Trigonal CoCu2Al3 from first principles

CoCu2Al3 was derived from RhCu2Al3 (P-3m1) by replacing Rh by Pt, then replacing Pt by Co.

How was it computed?
Structure relaxed by r2SCAN in the program VASP. Also run on that structure: the hybrid HSE06 (VASP). Relaxed separately: the machine-learned potential MACE-MPA-0.

Computing times, on virtual CPUs of a shared Intel Xeon server
Method | k-points | One run
r2SCAN (VASP) | 10×10×7 | not given
r2SCAN (GPAW) | 10×10×7 | 3.1 min on 4 CPUs
MVS (VASP) | 10×10×7 | not given
HSE06 (VASP) | 8×8×6 | not given
MACE-MPA-0 | n/a | under 1 s on 1 CPU
PBEsol+DMFT (w2dynamics) | 14×14×10 | not given
One run is the wall time to compute the 6-atom cell from scratch, at fixed geometry with those k-points, plus any analysis of its bands, orbitals and charges, which differs between methods. HSE06 (VASP) takes its exact exchange from every second k-point along each axis. DMFT's k-points and times are for primitive cells, which can have fewer atoms, and one run covers its bands and all the iterations of its loop.

The properties listed below are for a state with no moment on Co. HSE06 tends to make a metal's bands too wide and its moments too large, so a GGA is often nearer to measurement. The density of states is a broadened average over interpolated bands, and can be 20% or more from the value at the Fermi level itself.

Where are the atoms?
The crystal is trigonal, P-3m1 (No. 164), with a = 4.094 Å, c = 5.074 Å. Its sites are Al 1b (0, 0, 1/2), 2d (2/3, 1/3, 0.161); Cu 2d (1/3, 2/3, 0.321); Co 1a (0, 0, 0).

What is known of its stability?
At 0 K, MACE-MPA-0 finds no imaginary vibration in a supercell of 48 atoms.

What does the calculation predict?
Property | Method and value
Formation energy (eV/atom) | r2SCAN gives −0.334, MACE-MPA-0 gives −0.330
Volume per atom (Å³) | r2SCAN gives 12.28, MACE-MPA-0 gives 12.51
Bulk modulus (GPa) | MACE-MPA-0 gives 152
Density of states at E_F (states/eV per atom) | r2SCAN gives 0.28, HSE06 gives 0.20

It has no band gap in r2SCAN. It has none in HSE06 either. RPA@r2SCAN in the program VASP has no result, as it didn't converge within the allowed steps. Dynamical mean-field theory (PBEsol+DMFT in w2dynamics; U = 7.3 eV and J = 0.88 eV on Co d) describes the paramagnet at 600 K. Such results depend on U and J. The paramagnet is a Fermi liquid. It has a mass enhancement of 1.2 and no large unscreened d moment.